LiPTe2 (R3m)

LiPTe2 was built from CuSbSe2 (R3m; itself made from CdSe by substitution) by replacing Se by Te, then replacing Cu by Li, then replacing Sb by P.

VASP relaxed the cell in PBE, with PBE PAW potentials (Li_sv, P, Te), a 520 eV cutoff, Gaussian smearing of 0.02 eV. A copy was also relaxed with the machine-learned potential PET-MAD-S 1.6.

Computing times, on virtual CPUs of a shared server
Method | k-points | One run
PBE (VASP) | 6×6×6 | 44 s on 1 CPU
PET-MAD-S 1.6 | n/a | under 1 s on 1 CPU
One run is the wall time to compute the 4-atom cell from scratch, at fixed geometry with those k-points, plus any analysis of its bands, orbitals and charges, which differs between methods.

A machine-learned potential finds that this structure, once disturbed, distorts and gains at least 91 meV per atom. The formation energy's elemental references include orthorhombic P.

data_LiPTe2
_symmetry_space_group_name_H-M 'R3m'
_symmetry_Int_Tables_number 160
_cell_length_a 4.681
_cell_length_b 4.681
_cell_length_c 19.199
_cell_angle_alpha 90
_cell_angle_beta 90
_cell_angle_gamma 120
loop_
_atom_site_label
_atom_site_fract_x
_atom_site_fract_y
_atom_site_fract_z
Li1 0 0 0.5127
Te1 0 0 0.3637
Te2 0 0 0.8724
P1 0 0 0.0012

Li has 4 Te at 2.75 to 2.86 Å.

Property | PBE | PET-MAD-S 1.6
Formation energy (eV/atom) | −0.210 | −0.227
Volume per atom (Å³) | 30.37 | 29.82

It has no band gap in PBE.

At 0 K, PET-MAD-S 1.6 finds it unstable against strain.